Ba2Cu3Se2Te2 (I4/mmm)

This crystal was derived from Ba2Ag3Se2S2 (I4/mmm) by replacing S by Te, then replacing Ag by Cu.

VASP relaxed the cell in r2SCAN, with PBE PAW potentials (Cu, Se, Te, Ba_sv_GW), a 520 eV cutoff, Gaussian smearing of 0.1 eV. A copy was also relaxed with PBEsol (GPAW) and the machine-learned potential PET-OMAD-S.

Computing times, on virtual CPUs of a shared Intel Xeon server
Method | k-points | One run
r2SCAN (VASP) | 6×6×6 | not given
PBEsol (GPAW) | 6×6×6 | 2.8 min on 8 CPUs
HSE06 (VASP) | 6×6×6 | not given
PET-OMAD-S | n/a | under 1 s on 1 CPU
One run is the wall time to compute the 9-atom cell from scratch, at fixed geometry with those k-points, plus any analysis of its bands, orbitals and charges, which differs between methods. HSE06 (VASP) takes its exact exchange from every second k-point along each axis.

A machine-learned potential finds that this structure, once disturbed, distorts and gains at least 115 meV per atom. The density of states is a broadened average over interpolated bands, and can be 20% or more from the value at the Fermi level itself.

The crystal is tetragonal (I4/mmm). Its primitive cell in fractional coordinates:
a, b, c = 5.013, 5.013, 10.404 Å; α, β, γ = 103.94°, 76.06°, 90°
Te 0.5 0 0
Te 0 0.5 0
Se 0.2041 0.7959 0.5917
Se 0.7959 0.2041 0.4083
Cu 0 0 0
Cu 0.75 0.75 0.5
Cu 0.25 0.25 0.5
Ba 0.3748 0.6252 0.2504
Ba 0.6252 0.3748 0.7496

Method | Formation energy (eV/atom) | Volume per atom (Å³) | Density of states at E_F (states/eV per atom)
r2SCAN | −0.810 | 27.31 | 0.14
PBEsol | −0.655 | 26.19 | 0.16
PET-OMAD-S | −0.643 | 26.05 | n/a

It has no band gap in r2SCAN. It has none in HSE06 either.

At 0 K, PET-OMAD-S finds it unstable, with imaginary vibration at the zone centre (down to 103i cm⁻¹).